Relaxed structures: NbRh3

The amount of Sn in NbRh3 was varied, by putting it in place of one Nb atom in cells of 36 and 16 atoms. In each cell the atoms and the lattice relaxed.

NbRh3 (Pm-3m), relaxed in SOGGA11 (VASP):
{"group": "Pm-3m", "cell": {"a": 3.873}, "sites": [["Nb", "1a", 0, 0, 0], ["Rh", "3c", 0, 0.5, 0.5]]}

NbRh3 (Pm-3m), relaxed in SCAN (VASP):
{"group": "Pm-3m", "cell": {"a": 3.856}, "sites": [["Nb", "1a", 0, 0, 0], ["Rh", "3c", 0, 0.5, 0.5]]}

Sn substituting for Nb in NbRh3 (Pm-3m), 11.1% Sn, relaxed in r2SCAN (our DFT code):
{"group": "R-3", "cell": {"a": 9.486, "c": 20.125}, "sites": [["Nb", "6c", 0, 0, 0.3333], ["Nb", "18f", 0.0009, 0.3352, 0.8881], ["Rh", "9e", 0, 0.5, 0], ["Rh", "18f", 0.0002, 0.8334, 0.2222], ["Rh", "18f", 0.0002, 0.8338, 0.5555], ["Rh", "18f", 0.0002, 0.1693, 0.1127], ["Rh", "18f", 0.0051, 0.5027, 0.3336], ["Sn", "3a", 0, 0, 0]]}

Sn substituting for Nb in NbRh3 (Pm-3m), 11.1% Sn, relaxed in PBEsol (our DFT code):
{"group": "R-3", "cell": {"a": 9.435, "c": 20.018}, "sites": [["Nb", "6c", 0, 0, 0.3334], ["Nb", "18f", 0.0008, 0.335, 0.8882], ["Rh", "9e", 0, 0.5, 0], ["Rh", "18f", 0.0001, 0.8334, 0.2222], ["Rh", "18f", 0.0002, 0.8338, 0.5555], ["Rh", "18f", 0.0002, 0.1693, 0.1127], ["Rh", "18f", 0.0051, 0.5027, 0.3336], ["Sn", "3a", 0, 0, 0]]}

Sn substituting for Nb in NbRh3 (Pm-3m), 11.1% Sn, relaxed in SOGGA11 (VASP):
{"group": "R-3", "cell": {"a": 9.512, "c": 20.179}, "sites": [["Nb", "6c", 0, 0, 0.3335], ["Nb", "18f", 0.0008, 0.332, 0.2212], ["Rh", "9e", 0, 0.5, 0], ["Rh", "18f", 0, 0.8339, 0.5555], ["Rh", "18f", 0.0002, 0.1704, 0.1134], ["Rh", "18f", 0.0004, 0.8336, 0.2222], ["Rh", "18f", 0.0072, 0.504, 0.3337], ["Sn", "3a", 0, 0, 0]]}

Sn substituting for Nb in NbRh3 (Pm-3m), 11.1% Sn, relaxed in HSE06 (our DFT code):
{"group": "R-3", "cell": {"a": 9.435, "c": 20.012}, "sites": [["Nb", "6c", 0, 0, 0.3333], ["Nb", "18f", 0.001, 0.3353, 0.888], ["Rh", "9e", 0, 0.5, 0], ["Rh", "18f", 0.0001, 0.8334, 0.2222], ["Rh", "18f", 0.0003, 0.8338, 0.5555], ["Rh", "18f", 0.0003, 0.1694, 0.1128], ["Rh", "18f", 0.0054, 0.5028, 0.3336], ["Sn", "3a", 0, 0, 0]]}

Sn substituting for Nb in NbRh3 (Pm-3m), 25% Sn, relaxed in r2SCAN (our DFT code):
{"group": "Im-3m", "cell": {"a": 7.761}, "sites": [["Nb", "6b", 0, 0, 0.5], ["Rh", "24h", 0, 0.253, 0.253], ["Sn", "2a", 0, 0, 0]]}

Sn substituting for Nb in NbRh3 (Pm-3m), 25% Sn, relaxed in PBEsol (our DFT code):
{"group": "Im-3m", "cell": {"a": 7.719}, "sites": [["Nb", "6b", 0, 0, 0.5], ["Rh", "24h", 0, 0.253, 0.253], ["Sn", "2a", 0, 0, 0]]}

Sn substituting for Nb in NbRh3 (Pm-3m), 25% Sn, relaxed in SOGGA11 (VASP):
{"group": "Im-3m", "cell": {"a": 7.789}, "sites": [["Nb", "6b", 0, 0, 0.5], ["Rh", "24h", 0, 0.2543, 0.2543], ["Sn", "2a", 0, 0, 0]]}

Sn substituting for Nb in NbRh3 (Pm-3m), 25% Sn, relaxed in LDA (Quantum ESPRESSO):
{"group": "Im-3m", "cell": {"a": 7.672}, "sites": [["Nb", "6b", 0, 0, 0.5], ["Rh", "24h", 0, 0.253, 0.253], ["Sn", "2a", 0, 0, 0]]}

Sn substituting for Nb in NbRh3 (Pm-3m), 25% Sn, relaxed in SCAN (VASP):
{"group": "Im-3m", "cell": {"a": 7.735}, "sites": [["Nb", "6b", 0, 0, 0.5], ["Rh", "24h", 0, 0.2528, 0.2528], ["Sn", "2a", 0, 0, 0]]}

Sn substituting for Nb in NbRh3 (Pm-3m), 25% Sn, relaxed in HSE06 (our DFT code):
{"group": "Im-3m", "cell": {"a": 7.72}, "sites": [["Nb", "6b", 0, 0, 0.5], ["Rh", "24h", 0, 0.2534, 0.2534], ["Sn", "2a", 0, 0, 0]]}
